Relaxed structures: HfTiO4

Films of HfTiO4 with (100) faces were cut to different thicknesses. Each has the bulk's composition, and bare surfaces. Indices refer to the conventional cell of the ordered crystal (C2/m). On the tetragonal axes of the simpler crystal in which Ti and Hf aren't told apart, (100) is of the type {001}. The in-plane lattice was held at the bulk's, and all atoms relaxed.

HfTiO4 (C2/m), relaxed in PBEsol (Quantum ESPRESSO):
{"group": "C2/m", "cell": {"a": 10.801, "b": 3.918, "c": 7.693, "beta": 110.56}, "sites": [["Hf", "4i", 0.1226, 0, 0.9301], ["O", "4i", 0.0798, 0, 0.6522], ["O", "4i", 0.0832, 0, 0.1769], ["O", "4i", 0.1693, 0.5, 0.9629], ["O", "4i", 0.1745, 0.5, 0.461], ["Ti", "4i", 0.133, 0, 0.4447]]}

The (100) surface of HfTiO4 (C2/m), 5.0 Å film, relaxed in PBEsol (Quantum ESPRESSO):
12
Lattice="3.9178 0 0 0 7.693 0 0 0 16.4442" pbc="T T F"
O 0 1.076 6.498
O 0 4.722 6.498
Hf 0 6.74 6.955
Ti 0 2.895 7.105
O 1.959 2.9 7.463
O 1.959 6.749 7.453
O 0 2.893 8.981
O 0 6.737 8.991
Ti 1.959 2.898 9.339
Hf 1.959 6.745 9.49
O 1.959 1.071 9.947
O 1.959 4.716 9.946

The (100) surface of HfTiO4 (C2/m), 10.1 Å film, relaxed in PBEsol (Quantum ESPRESSO):
24
Lattice="3.9178 0 0 0 7.693 0 0 0 21.4899" pbc="T T F"
O 0 1.142 6.527
O 0 4.691 6.519
Hf 0 6.742 6.89
Ti 0 2.904 7.171
O 1.959 6.781 7.314
O 1.959 2.908 7.57
O 0 6.732 8.909
O 0 2.91 9.101
Ti 1.959 2.878 9.453
Hf 1.959 6.779 9.461
O 1.959 1.047 9.929
O 1.959 4.779 9.95
O 1.959 6.807 11.54
O 1.959 2.846 11.561
Ti 1.959 1.015 12.036
Hf 1.959 4.807 12.029
O 0 0.982 12.389
O 0 4.854 12.581
O 1.959 0.985 13.919
O 1.959 4.805 14.176
Ti 0 0.989 14.319
Hf 0 4.844 14.599
O 0 2.751 14.963
O 0 6.895 14.971

The (100) surface of HfTiO4 (C2/m), 15.1 Å film, relaxed in PBEsol (Quantum ESPRESSO):
36
Lattice="3.9178 0 0 0 7.693 0 0 0 26.5355" pbc="T T F"
O 0 1.138 6.509
O 0 4.688 6.519
Hf 0 6.755 6.885
Ti 0 2.906 7.161
O 1.959 6.781 7.31
O 1.959 2.892 7.561
O 0 6.772 8.903
O 0 2.907 9.09
Ti 1.959 2.88 9.44
Hf 1.959 6.8 9.457
O 1.959 4.787 9.901
O 1.959 1.061 9.954
O 1.959 6.844 11.54
O 1.959 2.828 11.571
Hf 1.959 4.813 11.978
Ti 1.959 1.022 12.078
O 0 0.982 12.503
O 0 4.888 12.451
O 1.959 1.01 14.033
O 1.959 4.798 14.084
Ti 0 0.97 14.458
Hf 0 4.873 14.557
O 0 2.841 14.995
O 0 6.858 14.965
O 0 0.932 16.582
O 0 4.898 16.635
Hf 0 2.886 17.079
Ti 0 6.806 17.095
O 1.959 6.779 17.446
O 1.959 2.913 17.632
O 0 6.794 18.975
O 0 2.905 19.226
Ti 1.959 6.779 19.375
Hf 1.959 2.931 19.65
O 1.959 0.854 20.026
O 1.959 4.997 20.016
